Relaxed structures from a DFT study of interstitial Cl in BaTiO3 (R3m)

They can include metastable forms and reference structures, such as a clean host or a free molecule. Learned potentials proposed many of the starting structures, and made any amorphous part.

A periodic cell (Ba12ClO36Ti12, net moment 1 μB), relaxed in HSE06:
61
Lattice="-5.6797 6.5584 -4.6628 2.8399 8.198 4.6628 5.6797 6.5584 -4.6628" pbc="T T T"
O -1.316 12.202 -6.959
O 1.469 12.196 -6.959
O 0.045 14.624 -6.915
Ti -0.099 13.05 -5.876
O 1.564 9.026 -4.773
O -1.38 13.797 -4.671
Ba -0.028 16.287 -4.678
O -2.774 6.435 -4.556
O 4.365 8.935 -4.587
O -4.206 8.951 -4.628
O -1.371 9.033 -4.576
Ba -2.817 11.389 -4.563
O 0.059 11.4 -4.617
Ba 2.771 11.408 -4.619
O 1.452 13.909 -4.56
O 2.874 16.314 -4.593
O 1.551 18.751 -4.644
O 4.154 13.871 -4.407
Ti 2.75 14.756 -3.568
Ti -2.884 4.922 -3.494
Ti 5.613 9.78 -3.543
Ti -0.118 9.884 -3.539
O 0.526 8.205 -2.911
Ba -2.949 8.115 -2.351
Cl 1.443 5.682 -2.28
Ba 2.98 8.24 -2.313
O 4.308 10.549 -2.267
O -1.369 10.676 -2.318
Ba -0.004 13.113 -2.306
Ba 5.643 13.054 -2.311
O 0.087 17.921 -2.296
Ba 2.883 17.974 -2.321
O -1.454 5.637 -2.189
O -4.149 10.602 -2.236
O 1.468 10.636 -2.233
O -2.786 13.002 -2.244
O 2.847 12.993 -2.203
O -1.315 15.533 -2.247
O 1.454 15.531 -2.249
O 4.336 15.525 -2.238
O -0.391 8.185 -1.846
Ti -2.817 11.416 -1.266
Ti -0.043 16.416 -1.264
Ti 2.757 11.463 -1.21
Ti 5.586 16.393 -1.192
Ti -0.308 6.435 -0.931
Ba 2.775 14.688 -0.104
O 4.44 12.204 0.04
O 5.806 14.596 0.028
Ba -2.776 14.719 -0.022
O 1.43 7.299 0.134
O 2.885 9.685 0.077
Ba 0 9.856 0.093
O -1.318 12.239 0.088
O 1.535 12.211 0.07
O -0.003 4.775 0.174
Ti 5.865 12.974 0.896
Ti 2.706 8.146 1.12
O 1.529 8.898 2.349
Ba 2.785 11.315 2.31
O 0.097 11.336 2.378

A periodic cell (Ba12ClO36Ti12, charge +5), relaxed in DD-RSH-CAM:
61
Lattice="-5.6797 6.5584 -4.6628 2.8399 8.198 4.6628 5.6797 6.5584 -4.6628" pbc="T T T"
O -1.407 12.213 -6.956
O 2.85 9.876 -6.913
O 1.422 12.275 -6.934
O -2.841 9.755 -6.848
O -0.013 14.609 -6.844
Ti 0.082 13.078 -5.933
O -1.372 9.001 -4.579
O 1.409 9.043 -4.601
O -0.001 11.404 -4.588
Ba -2.836 11.503 -4.621
Ba 2.849 11.523 -4.646
O 1.461 13.864 -4.57
O 2.802 16.309 -4.569
O 2.847 6.372 -4.518
O -2.837 6.475 -4.528
O -4.278 9.055 -4.496
O 4.257 9.085 -4.517
O -1.491 13.877 -4.525
Ba -0.027 15.949 -4.37
Ti 0.007 9.819 -3.691
Ti 5.676 9.836 -3.687
Ti 2.814 14.802 -3.631
Ti -2.825 5.04 -3.493
Ti 2.837 5.094 -3.302
Ba 5.681 13.712 -2.743
O 1.4 5.685 -2.312
O -1.4 5.75 -2.302
O 0.016 8.126 -2.29
Ba -2.841 8.219 -2.34
Ba 2.844 8.223 -2.324
Ba -0.004 13.11 -2.328
O 4.281 15.716 -2.27
Ba 2.828 17.997 -2.332
O -1.521 10.663 -2.247
O 1.523 10.66 -2.248
O -2.929 13.028 -2.184
O 2.925 13.02 -2.203
O 1.404 15.538 -2.228
O -1.377 15.566 -2.167
O 4.559 10.733 -1.928
O 6.809 10.722 -1.921
Ti -0.072 6.635 -1.327
Ti 5.66 16.568 -1.296
Ti -2.632 11.566 -1.174
Ti 2.636 11.558 -1.177
Cl 5.687 11.655 -1.173
Ti 0.021 16.418 -1.239
O -1.476 7.422 -0.062
Ba 0.007 9.897 -0.059
Ba 2.872 14.802 -0.071
O 1.497 7.435 -0.034
O 4.557 11.995 -0.049
O 6.811 11.98 -0.044
O 0.003 4.868 0.139
O 2.873 9.775 0.101
O -1.467 12.288 0.063
O 1.469 12.291 0.06
Ti 2.847 8.217 1.016
Ba 2.856 11.443 2.337
O 1.386 9.17 2.446
Ba 2.818 8.253 4.618

A periodic cell (Ba12ClO36Ti12, charge +4, net moment 1 μB), relaxed in DD-RSH-CAM:
61
Lattice="-5.6797 6.5584 -4.6628 2.8399 8.198 4.6628 5.6797 6.5584 -4.6628" pbc="T T T"
O 1.291 12.366 -6.997
O -2.821 9.785 -6.841
Ti -0.141 13.124 -5.914
Ba 2.365 11.239 -5.029
Ba -5.664 6.542 -4.649
O -2.838 6.492 -4.586
O -0.126 11.432 -4.592
O -1.375 14.003 -4.594
O 2.925 16.339 -4.581
O 2.835 6.543 -4.503
O -1.453 8.992 -4.539
O 1.273 9.001 -4.537
O 4.294 9.092 -4.522
O 1.505 13.988 -4.549
O 1.394 18.908 -4.451
O 4.297 13.735 -4.371
Ti -0.145 9.775 -3.609
Ti 5.664 9.651 -3.534
Ti 2.681 14.891 -3.525
Cl 4.164 12.273 -3.426
Ba 2.746 8.209 -2.356
O 3.103 13.039 -2.355
Ba 0.017 13.089 -2.37
Ba 2.783 18.036 -2.377
Ba -0.04 3.263 -2.297
Ba -2.893 8.158 -2.321
O 4.336 10.926 -2.32
O -2.687 13.104 -2.253
O 1.462 15.553 -2.269
O 5.669 17.932 -2.301
O -1.415 5.734 -2.231
O 1.35 5.732 -2.158
O 4.238 5.832 -2.181
O -0.079 8.143 -2.18
O 5.621 8.275 -2.25
O -1.389 10.638 -2.231
O -4.119 10.711 -2.176
O 1.528 10.711 -2.177
O -1.337 15.623 -2.233
O 4.333 15.569 -2.222
Ba 6.131 13.289 -2.002
Ti -0.051 6.524 -1.339
Ti -2.718 11.409 -1.279
Ti -0.054 16.426 -1.256
Ti 5.661 16.36 -1.301
Ti 2.682 11.375 -0.999
Ba 2.796 4.922 0.026
Ba 0.002 9.776 0.047
Ba 5.695 9.921 0.001
O 1.45 12.323 0.03
Ba 2.868 14.754 -0.008
O 1.362 2.501 0.084
O 2.915 9.876 0.052
O -1.346 12.297 0.077
O 1.568 7.46 0.164
O 4.309 12.343 0.169
O -0.117 5.043 0.276
Ti -0.06 13.154 1.014
Ti 2.928 8.139 1.084
Ti 5.642 13.122 1.116
O 1.442 9.088 2.461

A periodic cell (Ba12ClO36Ti12, charge +3), relaxed in DD-RSH-CAM:
61
Lattice="-5.6797 6.5584 -4.6628 2.8399 8.198 4.6628 5.6797 6.5584 -4.6628" pbc="T T T"
Ba -0.057 9.926 -6.999
O 1.287 12.388 -6.916
O -2.849 9.814 -6.834
Ti -0.085 13.231 -5.97
Ti -2.958 8.293 -5.859
Ba 2.451 11.187 -4.995
O -2.823 6.476 -4.579
Ba -5.644 6.57 -4.63
O -1.382 14 -4.566
O 2.899 16.434 -4.571
O 2.836 6.538 -4.544
O -1.449 8.98 -4.523
O 1.303 8.953 -4.54
O 4.286 9.088 -4.541
O -0.074 11.354 -4.507
O 1.455 14.071 -4.549
O 4.169 13.849 -4.428
O 1.403 18.913 -4.423
Ti -0.105 9.764 -3.591
Ti 5.573 9.843 -3.59
Ti 2.591 15.029 -3.499
Cl 4.034 12.631 -3.41
Ba 2.781 8.177 -2.363
Ba 0.033 13.087 -2.375
O 2.932 13.163 -2.39
O -1.401 5.683 -2.251
Ba -2.892 8.152 -2.34
O 5.633 8.247 -2.254
O -2.642 13.115 -2.252
O 4.284 15.549 -2.259
O 1.43 15.63 -2.262
O 5.664 17.898 -2.303
O 1.389 5.725 -2.235
O 4.244 5.839 -2.174
O -1.363 10.604 -2.197
O -4.085 10.731 -2.158
O 1.516 10.66 -2.173
O 4.258 10.742 -2.224
O -1.358 15.635 -2.219
O -0.059 8.075 -2.137
Ba 6.19 13.178 -1.986
Ti 0.007 6.419 -1.343
Ti 5.636 16.303 -1.313
Ti -2.666 11.393 -1.248
Ti 2.788 11.252 -1.071
Ba 2.821 4.908 0.025
Ba 0.04 9.75 0.042
Ba 5.663 9.928 -0.022
O 1.455 12.314 0.013
Ba 2.849 14.755 -0.008
O 1.374 2.477 0.092
O -0.021 4.946 0.122
O 2.881 9.85 0.075
O -1.333 12.293 0.079
O 4.316 12.342 0.133
O 1.561 7.407 0.175
Ti 0.044 13.098 0.971
Ti 2.937 8.088 1.112
Ti 5.65 13.129 1.114
Ba 2.791 11.435 2.353
O 1.41 9.043 2.467

A periodic cell (Ba12ClO36Ti12, charge +2, net moment 1 μB), relaxed in DD-RSH-CAM:
61
Lattice="-5.6797 6.5584 -4.6628 2.8399 8.198 4.6628 5.6797 6.5584 -4.6628" pbc="T T T"
Ba -0.033 9.852 -6.987
O -2.893 9.765 -6.866
O 2.852 9.789 -6.894
O -1.442 12.304 -6.885
O 1.353 12.311 -6.943
O -0.07 14.683 -6.888
Ti -0.057 13.084 -5.997
Ti -3.01 8.304 -5.805
Ba 5.632 6.593 -4.653
Ba 2.764 11.537 -4.695
O -2.796 6.513 -4.552
O -4.281 8.972 -4.604
O -1.383 9.049 -4.571
O 1.389 9.049 -4.603
O 4.21 8.986 -4.584
O 0.017 11.437 -4.594
O 1.485 14.021 -4.606
O 3.029 16.404 -4.644
O 2.704 6.535 -4.518
Ti 0.006 9.859 -3.667
Ti 5.446 9.892 -3.592
Ti 2.742 14.924 -3.6
Ti -2.697 5.01 -3.549
Ti 2.558 5.056 -3.481
Ba 5.458 13.328 -2.457
Ba 0.125 13.205 -2.393
O 1.496 15.591 -2.38
O -1.451 5.744 -2.281
Ba -2.897 8.203 -2.321
Ba 2.784 8.212 -2.313
O -1.237 10.635 -2.29
O 4.262 10.643 -2.261
O 4.27 15.63 -2.262
O 1.345 5.71 -2.227
O 0.01 8.115 -2.242
O 1.513 10.688 -2.211
O -2.704 13.01 -2.192
O 2.85 13.055 -2.239
O -1.391 15.552 -2.145
Ti 2.819 11.534 -1.275
Ti 5.636 16.444 -1.261
Ti -0.127 6.643 -1.22
Ti -2.264 11.536 -1.185
Cl 6.868 11.404 -1.025
Ba 2.796 14.835 -0.062
Ba 2.796 4.918 -0.023
O -1.413 7.362 -0.014
Ba 0.129 9.804 0.04
O -0.12 4.821 0.056
O 1.389 7.303 0.131
O 4.143 7.304 0.142
O -1.273 12.294 0.077
O 1.438 12.332 0.087
O 4.261 12.294 0.11
Ba 5.362 9.544 0.222
O 2.792 9.672 0.195
O 7.027 12.499 0.258
Ti 2.74 8.08 1.122
O 1.37 4.01 2.153
Ba 2.78 11.45 2.341
O 1.347 8.96 2.47

A periodic cell (Ba12ClO36Ti12, charge +1), relaxed in DD-RSH-CAM:
61
Lattice="-5.6797 6.5584 -4.6628 2.8399 8.198 4.6628 5.6797 6.5584 -4.6628" pbc="T T T"
O -1.314 12.223 -6.974
O 1.471 12.199 -6.979
O 0.054 14.661 -6.962
Ti -0.133 13.067 -5.876
O 1.531 8.988 -4.762
O -4.17 8.949 -4.672
O 0.049 11.431 -4.659
O -1.36 13.821 -4.697
Ba -0.033 16.296 -4.67
O 1.551 18.738 -4.652
O 4.365 8.954 -4.573
O -1.372 9.059 -4.639
Ba -2.84 11.418 -4.583
Ba 2.709 11.371 -4.601
O 1.472 13.91 -4.575
O 2.919 16.26 -4.604
O -2.762 6.423 -4.535
O 4.178 13.749 -4.414
Ti -0.14 9.917 -3.604
Ti -2.94 4.921 -3.487
Ti 5.57 9.749 -3.479
Ti 2.702 14.771 -3.535
O 0.424 8.247 -2.853
Ba 2.875 17.972 -2.357
Cl 1.413 5.729 -2.278
Ba -2.929 8.125 -2.349
Ba 2.918 8.263 -2.311
O 4.363 10.54 -2.323
O -1.348 10.61 -2.344
Ba -0.004 13.118 -2.306
Ba 5.667 13.059 -2.277
O -1.3 15.534 -2.252
O 1.484 15.516 -2.301
O 4.354 15.515 -2.251
O 0.079 17.934 -2.312
O -4.121 10.6 -2.245
O 1.498 10.675 -2.234
O -2.749 12.974 -2.246
O 2.867 13.01 -2.202
O -1.463 5.621 -2.095
O -0.361 8.067 -1.723
Ti -2.827 11.42 -1.271
Ti 2.724 11.511 -1.169
Ti 5.578 16.386 -1.204
Ti -0.081 16.459 -1.243
Ti -0.384 6.358 -0.845
Ba 2.78 14.724 -0.098
O 4.448 12.201 0.034
O 5.815 14.585 0.028
Ba -2.785 14.722 -0.03
O 0.03 4.81 0.14
O 2.883 9.691 0.077
Ba 0.01 9.85 0.081
O -1.302 12.233 0.075
O 1.548 12.217 0.076
O 1.456 7.286 0.179
Ti 5.863 12.965 0.9
Ti 2.705 8.167 1.127
Ba 2.783 11.328 2.334
O 1.533 8.911 2.357
O 0.082 11.331 2.386

A periodic cell (Ba12ClO36Ti12, net moment 1 μB), relaxed in DD-RSH-CAM:
61
Lattice="-5.6797 6.5584 -4.6628 2.8399 8.198 4.6628 5.6797 6.5584 -4.6628" pbc="T T T"
O -1.314 12.157 -6.951
O 2.923 9.748 -6.876
Ba 0.045 9.764 -6.943
O 1.454 12.211 -6.936
O 0.008 14.572 -6.872
O 1.501 17.163 -6.916
Ti -0.064 12.943 -5.882
Ti 2.764 8.207 -5.827
O -4.239 8.966 -4.652
O 1.54 9.005 -4.702
Ba 2.812 11.431 -4.67
Ba -0.022 16.255 -4.706
O -2.808 6.466 -4.59
O 4.346 8.928 -4.589
Ba -2.712 11.334 -4.554
O 0.062 11.394 -4.606
O -1.449 13.803 -4.622
O 2.885 16.288 -4.577
O 1.535 18.742 -4.64
O -1.295 8.977 -4.495
O 1.496 13.915 -4.538
O 4.23 13.816 -4.432
Ti 5.66 9.818 -3.63
Ti 2.768 14.78 -3.579
Ti -0.026 9.649 -3.418
O 0.585 7.893 -2.794
Ba -3.085 8.104 -2.412
Ba 0.018 13.052 -2.371
Ba 5.677 13.06 -2.372
Ba 3.027 8.158 -2.321
O 4.259 10.555 -2.255
O -1.411 10.809 -2.315
O -2.869 13.036 -2.271
O -1.307 15.518 -2.26
O 1.477 15.493 -2.254
O 0.126 17.854 -2.287
Cl 1.446 5.527 -2.157
O -1.4 5.896 -2.177
O 1.475 10.56 -2.199
O 2.855 12.933 -2.21
O 4.353 15.544 -2.218
O -0.758 8.607 -1.714
Ti -2.818 11.426 -1.319
Ti 2.851 11.381 -1.278
Ti -0.033 16.339 -1.302
Ti -0.29 6.892 -1.166
Ba 2.815 14.613 -0.107
O 1.372 7.412 0.034
O 4.429 12.178 0.038
Ba -2.811 14.712 -0.045
O 2.893 9.71 0.097
O -1.338 12.292 0.102
O 1.45 12.277 0.139
O 5.782 14.574 0.057
O -0.031 4.769 0.165
Ba 0.051 9.952 0.182
Ti 5.856 12.945 0.893
Ti 2.723 8.122 1.064
Ti -0.04 13.121 1.073
O 1.509 8.918 2.347
Ba 2.775 11.293 2.309

A periodic cell (Ba12ClO36Ti12, charge -1), relaxed in DD-RSH-CAM:
61
Lattice="-5.6797 6.5584 -4.6628 2.8399 8.198 4.6628 5.6797 6.5584 -4.6628" pbc="T T T"
O -1.318 12.185 -6.996
O 1.461 12.243 -6.97
Ba 0.045 9.772 -6.891
O 2.927 9.774 -6.875
O 0.01 14.66 -6.925
O 1.511 17.17 -6.905
Ti -0.053 12.942 -5.887
Ti 2.76 8.222 -5.799
O -4.238 8.957 -4.661
O 1.582 9.008 -4.711
Ba 2.826 11.451 -4.679
O 0.067 11.557 -4.71
Ba -0.02 16.263 -4.709
O 4.343 8.897 -4.618
O -1.474 13.84 -4.645
O 1.492 13.961 -4.556
O 1.53 18.758 -4.64
Ba -2.651 11.29 -4.527
O 2.867 16.335 -4.549
O -1.266 8.956 -4.438
O 4.211 13.835 -4.422
Ti 5.673 9.755 -3.626
Ti 2.805 14.795 -3.606
Ti -0.03 9.434 -3.187
O 0.667 7.762 -2.826
Ba -3.109 8.101 -2.417
Ba 0.028 13.043 -2.397
Ba 5.668 13.042 -2.406
Ba 3.04 8.121 -2.334
O -1.407 10.848 -2.288
O -2.879 13.047 -2.289
O -1.295 15.517 -2.272
O 0.158 17.845 -2.276
O -1.401 5.937 -2.201
O 1.435 10.497 -2.192
O 4.219 10.543 -2.243
O 2.825 12.89 -2.213
O 1.477 15.487 -2.231
O 4.345 15.549 -2.222
Cl 1.454 5.463 -2.097
O -0.878 8.685 -1.64
Ti -0.263 7.006 -1.271
Ti 2.844 11.34 -1.275
Ti -2.817 11.432 -1.306
Ti -0.004 16.311 -1.31
Ba 2.835 14.582 -0.115
Ba -2.809 14.701 -0.065
O 1.35 7.444 0.004
O 4.425 12.174 0.04
O 5.768 14.573 0.042
O 2.882 9.731 0.098
O -1.348 12.308 0.109
O 1.435 12.274 0.143
O 0.031 14.666 0.052
O -0.044 4.723 0.208
Ba 0.031 9.963 0.227
Ti 5.854 12.96 0.897
Ti 2.713 8.116 1.047
Ti -0.036 13.131 1.069
O 1.523 8.908 2.328
Ba 2.771 11.279 2.311

A periodic cell (Ba12ClO36Ti12, net moment 1 μB), relaxed in DD-RSH-CAM:
61
Lattice="-5.6797 6.5584 -4.6628 2.8399 8.198 4.6628 5.6797 6.5584 -4.6628" pbc="T T T"
O -1.305 12.202 -6.969
O 1.481 12.183 -6.976
O 0.045 14.619 -6.923
Ti -0.119 13.061 -5.867
O 1.576 9.002 -4.767
O -1.373 13.789 -4.687
Ba -0.027 16.283 -4.679
O 1.561 18.749 -4.65
O -2.766 6.424 -4.551
O -4.193 8.944 -4.636
O 4.361 8.929 -4.585
O -1.372 9.056 -4.595
Ba -2.849 11.399 -4.573
O 0.064 11.409 -4.634
Ba 2.763 11.412 -4.611
O 1.451 13.913 -4.557
O 2.88 16.302 -4.591
O 4.132 13.854 -4.388
Ti -0.127 9.914 -3.556
Ti 2.753 14.761 -3.565
Ti -2.897 4.934 -3.471
Ti 5.597 9.777 -3.535
O 0.48 8.247 -2.878
Ba -2.955 8.122 -2.354
Cl 1.444 5.689 -2.291
Ba 2.951 8.246 -2.309
O 4.334 10.528 -2.292
O -1.357 10.669 -2.339
Ba -0.003 13.127 -2.296
Ba 5.639 13.057 -2.315
O -1.31 15.537 -2.252
O 0.087 17.921 -2.307
Ba 2.883 17.967 -2.327
O -1.471 5.613 -2.195
O -4.125 10.607 -2.229
O 1.482 10.659 -2.239
O -2.773 12.997 -2.249
O 2.853 12.997 -2.185
O 1.449 15.533 -2.245
O 4.336 15.526 -2.231
O -0.425 8.161 -1.811
Ti -2.814 11.434 -1.256
Ti -0.044 16.429 -1.269
Ti 2.743 11.478 -1.191
Ti 5.594 16.391 -1.196
Ti -0.318 6.425 -0.927
Ba 2.775 14.718 -0.091
O 4.46 12.2 0.033
O 5.818 14.579 0.021
Ba -2.765 14.728 -0.024
O 1.431 7.295 0.148
O 2.883 9.676 0.079
Ba -0.004 9.85 0.092
O -1.314 12.228 0.077
O 1.558 12.197 0.061
O 0.009 4.754 0.175
Ti 5.875 12.97 0.895
Ti 2.7 8.145 1.121
O 1.538 8.899 2.341
Ba 2.789 11.315 2.325
O 0.092 11.328 2.379

A periodic cell (Ba12ClO36Ti12, charge +1), relaxed in r2SCAN:
61
Lattice="-5.6797 6.5584 -4.6628 2.8399 8.198 4.6628 5.6797 6.5584 -4.6628" pbc="T T T"
O -1.329 12.219 -6.975
O 1.471 12.203 -6.978
O 0.055 14.675 -6.958
Ti -0.088 13.059 -5.839
O 1.519 9.014 -4.77
O -4.197 8.957 -4.658
O 0.046 11.435 -4.652
O -1.372 13.823 -4.675
O 1.541 18.734 -4.66
O -2.776 6.461 -4.578
O -1.388 9.027 -4.623
O 4.343 8.953 -4.59
Ba -2.826 11.403 -4.571
Ba 2.753 11.383 -4.597
O 1.456 13.888 -4.602
Ba -0.026 16.294 -4.646
O 2.905 16.288 -4.613
O 4.193 13.801 -4.448
Ti -0.093 9.896 -3.568
Ti -2.91 4.909 -3.473
Ti 2.716 14.762 -3.505
Ti 5.6 9.742 -3.449
O 0.5 8.195 -2.929
Cl 1.422 5.721 -2.278
Ba -2.913 8.124 -2.335
Ba 2.955 8.235 -2.289
O -4.165 10.593 -2.256
O -1.357 10.623 -2.327
O 4.342 10.563 -2.302
O -2.772 13.003 -2.255
Ba -0.007 13.109 -2.29
Ba 5.673 13.056 -2.286
O -1.341 15.525 -2.266
O 1.46 15.519 -2.307
O 4.323 15.508 -2.27
O 0.072 17.946 -2.317
Ba 2.87 17.972 -2.321
O -1.438 5.645 -2.153
O 1.458 10.638 -2.25
O 2.862 13.011 -2.249
O -0.327 8.109 -1.77
Ti -2.8 11.401 -1.247
Ti 2.749 11.475 -1.166
Ti -0.076 16.424 -1.2
Ti 5.602 16.371 -1.18
Ti -0.322 6.388 -0.85
Ba 2.777 14.689 -0.108
O 4.397 12.208 0.033
O 5.786 14.617 0.031
Ba -2.792 14.716 -0.004
O 0.022 4.81 0.127
O 1.441 7.283 0.144
O 2.881 9.717 0.058
Ba 0.014 9.846 0.102
O -1.34 12.231 0.064
O 1.522 12.225 0.055
Ti 5.863 12.956 0.936
Ti 2.731 8.154 1.146
Ba 2.787 11.329 2.341
O 1.506 8.913 2.363
O 0.076 11.368 2.375
